Nb5V3C3N5 (P3m1)

The starting structure is that of NbN (P-6m2), with 3/8 of the Nb replaced by V and 3/8 of the N replaced by C in one ordered arrangement.

Our DFT code relaxed the cell in r2SCAN, with our DFT code's soft PAW datasets, plane waves to 500 eV, Gaussian smearing of 0.1 eV. A copy was also relaxed with PBEsol (our DFT code) and the machine-learned potential PET-OMAD-S.

Computing times, on virtual CPUs of a shared AMD EPYC server
Method | k-points | One run
r2SCAN (our DFT code) | 12×12×1 | 62 s on 1 CPU
r2SCAN (GPAW) | 12×12×1 | not given
PBEsol (our DFT code) | 12×12×1 | 37 s on 1 CPU
MS-PBEl (VASP) | 12×12×1 | not given
r2SCAN+D3(BJ)-ATM (our DFT code) | 12×12×1 | 97 s on 1 CPU
HSE06 (our DFT code) | 11×11×1 | 65 s on 4 CPUs
PET-OMAD-S | n/a | under 1 s on 1 CPU
One run is the wall time to compute the 16-atom cell from scratch, at fixed geometry with those k-points, plus any analysis of its bands, orbitals and charges, which differs between methods.

The formation energy's elemental references include diamond-cubic C. The density of states is a broadened average over interpolated bands, and can be 20% or more from the value at the Fermi level itself.

Trigonal, P3m1 (No. 156), with a = 2.922 Å, c = 22.219 Å
C 1b (1/3, 2/3, 0.9989), 1b (1/3, 2/3, 0.2602), 1b (1/3, 2/3, 0.6225)
N 1b (1/3, 2/3, 0.1291), 1b (1/3, 2/3, 0.3773), 1b (1/3, 2/3, 0.5045), 1b (1/3, 2/3, 0.7406), 1b (1/3, 2/3, 0.8679)
V 1c (2/3, 1/3, 0.3168), 1c (2/3, 1/3, 0.5647), 1c (2/3, 1/3, 0.6803)
Nb 1c (2/3, 1/3, 0.0633), 1c (2/3, 1/3, 0.1944), 1c (2/3, 1/3, 0.4407), 1c (2/3, 1/3, 0.8041), 1c (2/3, 1/3, 0.9347)

Property | r2SCAN | PBEsol | PET-OMAD-S
Formation energy (eV/atom) | −0.898 | −0.888 | −0.936
Bulk modulus (GPa) | n/a | 317 | 293
Density of states within 0.4 eV of E_F (states/eV per atom) | 0.50 | 0.51 | n/a
Shear modulus (GPa) | n/a | 197 | 182

The hybrid HSE06 in our DFT code disagrees on the density of states within 0.4 eV of E_F, giving 0.37 states/eV per atom. All-electron LDA in the program Elk has no result, as it failed a test of convergence.

At 0 K, PBEsol finds no imaginary vibration at the zone centre.